Relaxed structures: CuZnCl4

Biaxial strain was applied to CuZnCl4 in the (001) plane. Positive strain is tensile. The atoms and the rest of the lattice relaxed, so that the only stress is the imposed one.

CuZnCl4 (P-4m2), -0.75% biaxial strain in the (001) plane, spin-polarized, relaxed in PBE+D3(BJ) (VASP):
{"group": "P-4m2", "cell": {"a": 3.612, "c": 10.69}, "sites": [["Cl", "2g", 0, 0.5, 0.3695], ["Cl", "2g", 0, 0.5, 0.8755], ["Cu", "1a", 0, 0, 0], ["Zn", "1c", 0.5, 0.5, 0.5]]}

CuZnCl4 (P-4m2), -1.5% biaxial strain in the (001) plane, spin-polarized, relaxed in PBE+D3(BJ) (VASP):
{"group": "P-4m2", "cell": {"a": 3.585, "c": 10.797}, "sites": [["Cl", "2g", 0, 0.5, 0.3696], ["Cl", "2g", 0, 0.5, 0.8752], ["Cu", "1a", 0, 0, 0], ["Zn", "1c", 0.5, 0.5, 0.5]]}

CuZnCl4 (P-4m2), -2.25% biaxial strain in the (001) plane, spin-polarized, relaxed in PBE+D3(BJ) (VASP):
{"group": "P-4m2", "cell": {"a": 3.558, "c": 10.892}, "sites": [["Cl", "2g", 0, 0.5, 0.3696], ["Cl", "2g", 0, 0.5, 0.8748], ["Cu", "1a", 0, 0, 0], ["Zn", "1c", 0.5, 0.5, 0.5]]}

CuZnCl4 (P-4m2), -2.25% biaxial strain in the (001) plane, other dimensions held, spin-polarized, relaxed in PBE+D3(BJ) (VASP):
{"group": "P-4m2", "cell": {"a": 3.558, "c": 10.578}, "sites": [["Cl", "2g", 0, 0.5, 0.3665], ["Cl", "2g", 0, 0.5, 0.8719], ["Cu", "1a", 0, 0, 0], ["Zn", "1c", 0.5, 0.5, 0.5]]}
